Relaxed structures: CaH2ZnSiO5

One point defect at a time was put into CaH2ZnSiO5: H vacancy (site 2 of 2); Si vacancy; O interstitial. The perfect cell has 40 atoms. Its lattice was held, and the atoms relaxed.

CaH2ZnSiO5 (Cc), relaxed in HSE06:
{"group": "Cc", "cell": {"a": 5.129, "b": 15.958, "c": 5.418, "beta": 103.26}, "sites": [["Ca", "4a", 0.0028, 0.0722, 0.0063], ["H", "4a", 0.3052, 0.0819, 0.5855], ["H", "4a", 0.4735, 0.0119, 0.7589], ["O", "4a", 0.2605, 0.454, 0.8135], ["O", "4a", 0.2832, 0.3408, 0.1848], ["O", "4a", 0.2969, 0.0411, 0.7196], ["O", "4a", 0.2969, 0.2932, 0.7154], ["O", "4a", 0.3427, 0.144, 0.3181], ["Si", "4a", 0.1696, 0.3618, 0.8861], ["Zn", "4a", 0.1612, 0.2492, 0.368]]}

A neutral H vacancy (site 2 of 2) in CaH2ZnSiO5 (Cc), 40-atom cell, spin-polarized, relaxed in HSE06:
39
Lattice="-3.8848 0 -5.2742 6.3724 0 -5.2722 -2.5643 -7.9788 -0.0005" pbc="T T T"
Zn 1.51 -3.991 -9.878
O 0.7 -5.478 -8.92
H -2.191 -6.696 -8.354
Ca 1.828 -1.162 -7.944
Si 0.858 -5.794 -7.336
Zn -1.723 -4.039 -7.241
Zn 3.416 -3.992 -7.218
O 0.29 -7.257 -6.948
O -2.72 -5.719 -6.915
O 2.43 -5.672 -6.901
H -0.855 -0.197 -6.651
H 4.25 -0.229 -6.676
O -0.029 -4.684 -6.472
O 5.101 -0.693 -6.456
O -0.02 -0.622 -6.37
O -2.558 -2.579 -6.276
O 2.558 -2.544 -6.248
H -0.269 -1.265 -5.658
H 4.901 -1.323 -5.731
Ca 3.793 -6.892 -5.275
Ca -1.273 -6.8 -5.297
Zn 0.263 -3.916 -4.677
Si -2.376 -2.218 -4.699
Si 2.795 -2.213 -4.674
O -0.768 -2.261 -4.364
O 4.381 -2.33 -4.314
O -3.039 -0.804 -4.344
O 2.25 -0.741 -4.284
H 1.052 -7.818 -3.995
O 1.91 -7.346 -3.783
O -3.173 -3.369 -3.798
O 1.913 -3.3 -3.784
O -0.5 -5.371 -3.664
O -2.745 -7.137 -3.453
H -3.244 -6.553 -2.81
Ca 0.563 -1.239 -2.696
Si -0.403 -5.716 -2.093
O -1.06 -7.188 -1.787
O -1.253 -4.627 -1.188

A neutral H vacancy (site 2 of 2) in CaH2ZnSiO5 (Cc), 40-atom cell, spin-polarized, relaxed in PBEsol:
39
Lattice="-3.8631 0 -5.2758 6.3023 0 -5.2483 -2.5413 -7.9176 -0.0069" pbc="T T T"
Zn 1.48 -3.961 -9.838
O 0.628 -5.405 -8.878
H -2.161 -6.607 -8.329
Ca 1.775 -1.136 -7.905
Si 0.836 -5.745 -7.295
Zn -1.69 -3.961 -7.22
Zn 3.392 -3.971 -7.195
O -2.65 -5.655 -6.98
O 0.277 -7.222 -6.908
O 2.424 -5.644 -6.899
H -0.911 -0.179 -6.626
H 4.181 -0.181 -6.617
O -0.036 -4.631 -6.408
O -0.031 -0.643 -6.404
O 5.063 -0.65 -6.397
O -2.567 -2.52 -6.276
O 2.532 -2.518 -6.249
H -0.245 -1.286 -5.656
H 4.86 -1.305 -5.663
Ca -1.351 -6.766 -5.306
Ca 3.766 -6.799 -5.267
Si -2.321 -2.2 -4.694
Si 2.769 -2.183 -4.668
Zn 0.264 -3.946 -4.597
O -0.716 -2.264 -4.362
O 4.374 -2.275 -4.317
O -2.948 -0.755 -4.288
O 2.222 -0.705 -4.268
H 1.025 -7.74 -3.993
O 1.91 -7.268 -3.781
O -3.145 -3.336 -3.789
O 1.917 -3.3 -3.77
O -2.993 -7.19 -3.727
O -0.6 -5.382 -3.637
H -3.388 -6.583 -3.035
Ca 0.53 -1.134 -2.692
Si -0.39 -5.726 -2.059
O -0.947 -7.213 -1.676
O -1.24 -4.628 -1.141

A neutral H vacancy (site 2 of 2) in CaH2ZnSiO5 (Cc), 40-atom cell, spin-polarized, relaxed in r2SCAN:
39
Lattice="-3.8687 0 -5.2655 6.3486 0 -5.2654 -2.5543 -7.9303 0" pbc="T T T"
Zn 1.52 -3.966 -9.858
O 0.697 -5.437 -8.9
H -2.167 -6.644 -8.339
Ca 1.827 -1.158 -7.936
Si 0.857 -5.758 -7.318
Zn -1.709 -4.008 -7.222
Zn 3.406 -3.965 -7.2
O 0.285 -7.221 -6.932
O -2.704 -5.686 -6.895
O 2.424 -5.635 -6.873
H -0.853 -0.218 -6.664
H 4.225 -0.231 -6.663
O -0.03 -4.648 -6.454
O 5.086 -0.692 -6.446
O -0.009 -0.637 -6.386
O -2.562 -2.565 -6.261
O 2.538 -2.53 -6.233
H -0.253 -1.275 -5.661
H 4.891 -1.321 -5.713
Ca -1.285 -6.758 -5.285
Ca 3.772 -6.83 -5.273
Zn 0.281 -3.898 -4.672
Si -2.356 -2.196 -4.688
Si 2.788 -2.199 -4.661
O -0.748 -2.25 -4.364
O 4.376 -2.308 -4.307
O -3.003 -0.773 -4.333
O 2.238 -0.728 -4.268
H 1.042 -7.759 -3.992
O 1.909 -7.288 -3.787
O -3.156 -3.338 -3.776
O 1.917 -3.294 -3.768
O -0.51 -5.33 -3.656
O -2.776 -7.116 -3.491
H -3.26 -6.531 -2.847
Ca 0.547 -1.231 -2.692
Si -0.402 -5.677 -2.087
O -1.054 -7.157 -1.786
O -1.249 -4.597 -1.171

A neutral Si vacancy in CaH2ZnSiO5 (Cc), 40-atom cell, spin-polarized, relaxed in HSE06:
39
Lattice="-3.8848 0 -5.2742 6.3724 0 -5.2722 -2.5643 -7.9788 -0.0005" pbc="T T T"
Zn 1.5 -3.955 -9.768
O 0.349 -5.313 -8.734
H -2.182 -6.735 -8.363
Ca 2.007 -1.259 -8.089
Zn -1.275 -4.376 -7.69
Si 0.885 -5.869 -7.263
Zn 3.423 -4.002 -7.178
O 2.459 -5.723 -6.988
O -2.635 -5.555 -6.967
O 0.336 -7.332 -6.913
H 4.274 -0.247 -6.672
H -0.833 -0.071 -6.71
O 0.008 -0.61 -6.626
O 5.129 -0.728 -6.465
O 0.041 -4.795 -6.295
O 2.403 -2.632 -6.133
H -0.155 -1.205 -5.885
H 4.936 -1.315 -5.705
Ca -1.37 -6.77 -5.297
Ca 3.768 -6.72 -5.327
O -1.953 -2.664 -5.115
Zn 0.447 -4.107 -4.572
O -0.848 -2.406 -4.621
Si 2.733 -2.128 -4.643
O -3.044 -0.487 -4.414
O 4.301 -2.294 -4.301
O 2.21 -0.65 -4.296
H -2.119 -0.236 -4.253
H 1.043 -7.758 -4.066
O -3.026 -7.423 -3.91
O 1.888 -7.261 -3.886
O -0.602 -5.32 -3.559
O -3.393 -3.308 -3.578
O 1.802 -3.101 -3.593
H -3.309 -6.736 -3.294
Ca 0.641 -0.871 -2.642
Si -0.354 -5.664 -1.997
O -0.865 -7.149 -1.627
O -1.25 -4.627 -1.053

A neutral Si vacancy in CaH2ZnSiO5 (Cc), 40-atom cell, spin-polarized, relaxed in PBEsol:
39
Lattice="-3.8631 0 -5.2758 6.3023 0 -5.2483 -2.5413 -7.9176 -0.0069" pbc="T T T"
Zn 1.495 -3.961 -9.764
O 0.325 -5.298 -8.75
H -2.174 -6.691 -8.343
Ca 1.926 -1.262 -8.046
Zn -1.298 -4.359 -7.72
Si 0.865 -5.834 -7.26
Zn 3.398 -3.967 -7.175
O 2.453 -5.694 -6.998
O -2.623 -5.585 -7.021
O 0.337 -7.314 -6.892
H -0.878 -0.115 -6.717
O 0.009 -0.618 -6.605
H 4.201 -0.237 -6.625
O 5.087 -0.722 -6.403
O -0.002 -4.757 -6.303
O 2.351 -2.62 -6.15
H -0.15 -1.24 -5.854
H 4.866 -1.348 -5.645
Ca -1.388 -6.728 -5.326
Ca 3.707 -6.712 -5.318
O -1.936 -2.34 -5.036
Si 2.693 -2.124 -4.651
Zn 0.309 -4.013 -4.57
O -0.724 -2.272 -4.564
O 4.279 -2.285 -4.329
O 2.183 -0.628 -4.298
O -2.924 -0.455 -4.289
H -1.985 -0.104 -4.154
H 1.005 -7.738 -4.06
O -3.069 -7.3 -3.928
O 1.888 -7.257 -3.863
O -0.664 -5.313 -3.585
O -3.37 -3.265 -3.585
O 1.757 -3.086 -3.591
H -3.266 -6.61 -3.25
Ca 0.536 -0.916 -2.731
Si -0.379 -5.681 -2.027
O -0.898 -7.175 -1.647
O -1.246 -4.627 -1.054

A neutral Si vacancy in CaH2ZnSiO5 (Cc), 40-atom cell, spin-polarized, relaxed in r2SCAN:
39
Lattice="-3.8687 0 -5.2655 6.3486 0 -5.2654 -2.5543 -7.9303 0" pbc="T T T"
Zn 1.518 -3.956 -9.761
O 0.357 -5.292 -8.736
H -2.153 -6.7 -8.358
Ca 1.968 -1.269 -8.048
Zn -1.286 -4.342 -7.68
Si 0.881 -5.831 -7.254
Zn 3.432 -3.976 -7.171
O 2.456 -5.683 -6.969
O -2.631 -5.554 -6.981
O 0.339 -7.303 -6.909
H -0.842 -0.119 -6.717
O 0.018 -0.629 -6.618
H 4.253 -0.252 -6.648
O 5.119 -0.726 -6.435
O 0.02 -4.763 -6.294
O 2.394 -2.626 -6.135
H -0.135 -1.225 -5.867
H 4.916 -1.328 -5.681
Ca -1.375 -6.725 -5.308
Ca 3.757 -6.695 -5.331
O -1.917 -2.436 -5.063
Zn 0.358 -4.03 -4.565
Si 2.721 -2.126 -4.641
O -0.739 -2.311 -4.549
O 4.291 -2.297 -4.299
O 2.201 -0.64 -4.307
O -2.973 -0.503 -4.349
H -2.053 -0.188 -4.202
H 1.043 -7.722 -4.07
O -3.063 -7.328 -3.924
O 1.906 -7.246 -3.882
O -0.635 -5.305 -3.566
O -3.374 -3.289 -3.57
O 1.784 -3.086 -3.59
H -3.281 -6.636 -3.282
Ca 0.574 -0.913 -2.709
Si -0.368 -5.666 -2.011
O -0.894 -7.151 -1.648
O -1.246 -4.623 -1.048

A neutral O interstitial in CaH2ZnSiO5 (Cc), 40-atom cell, relaxed in HSE06:
41
Lattice="-3.8848 0 -5.2742 6.3724 0 -5.2722 -2.5643 -7.9788 -0.0005" pbc="T T T"
Zn 1.564 -3.978 -9.841
O 0.68 -5.391 -8.851
H -2.14 -6.688 -8.306
Ca 1.859 -1.198 -7.901
Si 0.881 -5.74 -7.282
Zn -1.676 -4.005 -7.156
Zn 3.459 -3.988 -7.173
H 3.968 -0.17 -7.089
O 0.284 -7.213 -6.946
O -2.668 -5.686 -6.92
O 2.471 -5.691 -6.916
H -0.839 -0.192 -6.62
O 0.008 -4.678 -6.367
O 0.016 -0.657 -6.414
O 2.496 -2.612 -6.183
O -2.514 -2.546 -6.208
O 5.439 -0.813 -6.026
H -0.193 -1.308 -5.702
H 5.023 -1.461 -5.362
Ca -1.298 -6.816 -5.287
Ca 3.843 -6.781 -5.245
Si -2.297 -2.18 -4.641
Si 2.774 -2.223 -4.636
Zn 0.275 -3.966 -4.543
O -0.698 -2.28 -4.326
O 4.381 -2.325 -4.297
O -2.868 -0.714 -4.255
O 2.253 -0.736 -4.271
H 1.107 -7.784 -3.975
H -3.984 -7.74 -4.019
O -3.148 -7.234 -3.847
O 1.961 -7.327 -3.747
O -3.174 -3.269 -3.729
O 1.935 -3.297 -3.698
O -0.581 -5.429 -3.586
H -3.354 -6.63 -3.102
Ca 0.615 -1.152 -2.634
Si -0.373 -5.772 -2.013
O -1.72 -0.934 -1.926
O -0.943 -7.236 -1.631
O -1.233 -4.668 -1.112

A neutral O interstitial in CaH2ZnSiO5 (Cc), 40-atom cell, relaxed in PBEsol:
41
Lattice="-3.8631 0 -5.2758 6.3023 0 -5.2483 -2.5413 -7.9176 -0.0069" pbc="T T T"
Zn 1.55 -3.963 -9.819
O 0.627 -5.347 -8.847
H -2.137 -6.624 -8.275
Ca 1.794 -1.185 -7.885
Si 0.863 -5.701 -7.277
Zn -1.661 -3.965 -7.144
Zn 3.428 -3.938 -7.147
H 3.88 -0.173 -7.079
O 0.272 -7.185 -6.928
O -2.626 -5.659 -6.946
O 2.468 -5.662 -6.932
H -0.883 -0.172 -6.607
O 0.001 -0.646 -6.404
O 0.002 -4.637 -6.343
O 2.424 -2.594 -6.175
O -2.523 -2.525 -6.215
O 5.4 -0.807 -6.01
H -0.202 -1.31 -5.668
Ca -1.32 -6.768 -5.284
H 4.976 -1.475 -5.316
Ca 3.772 -6.726 -5.23
Si -2.282 -2.153 -4.647
Si 2.737 -2.197 -4.628
Zn 0.273 -3.942 -4.528
O -0.667 -2.238 -4.352
O 4.357 -2.301 -4.299
O -2.852 -0.679 -4.244
O 2.235 -0.698 -4.248
H -3.993 -7.686 -4.013
H 1.054 -7.738 -3.966
O -3.131 -7.171 -3.848
O 1.937 -7.273 -3.74
O -3.143 -3.253 -3.721
O 1.913 -3.279 -3.675
O -0.61 -5.389 -3.593
H -3.33 -6.559 -3.075
Ca 0.579 -1.135 -2.627
Si -0.368 -5.734 -2.019
O -1.711 -0.965 -1.95
O -0.927 -7.207 -1.616
O -1.213 -4.618 -1.105

A neutral O interstitial in CaH2ZnSiO5 (Cc), 40-atom cell, relaxed in r2SCAN:
41
Lattice="-3.8687 0 -5.2655 6.3486 0 -5.2654 -2.5543 -7.9303 0" pbc="T T T"
Zn 1.577 -3.958 -9.823
O 0.67 -5.347 -8.833
H -2.121 -6.638 -8.29
Ca 1.845 -1.198 -7.891
Si 0.884 -5.706 -7.268
Zn 3.459 -3.954 -7.155
Zn -1.655 -3.978 -7.138
H 3.939 -0.184 -7.102
O 0.287 -7.182 -6.937
O -2.647 -5.655 -6.908
O 2.475 -5.658 -6.906
H -0.846 -0.196 -6.615
O 0.018 -0.659 -6.416
O 0.014 -4.65 -6.343
O 2.467 -2.605 -6.169
O -2.514 -2.537 -6.196
O 5.427 -0.807 -6.022
H -0.182 -1.31 -5.697
H 5.009 -1.459 -5.352
Ca -1.295 -6.771 -5.281
Ca 3.819 -6.726 -5.238
Si -2.284 -2.166 -4.633
Si 2.762 -2.209 -4.626
Zn 0.287 -3.946 -4.529
O -0.683 -2.26 -4.324
O 4.37 -2.311 -4.291
O 2.242 -0.721 -4.262
O -2.862 -0.7 -4.248
H -3.982 -7.681 -4.016
H 1.095 -7.727 -3.974
O -3.137 -7.179 -3.851
O 1.958 -7.273 -3.751
O -3.153 -3.253 -3.711
O 1.932 -3.283 -3.679
O -0.591 -5.391 -3.577
H -3.333 -6.578 -3.096
Ca 0.599 -1.147 -2.628
Si -0.37 -5.737 -2.007
O -1.724 -0.962 -1.951
O -0.943 -7.2 -1.624
O -1.222 -4.63 -1.1
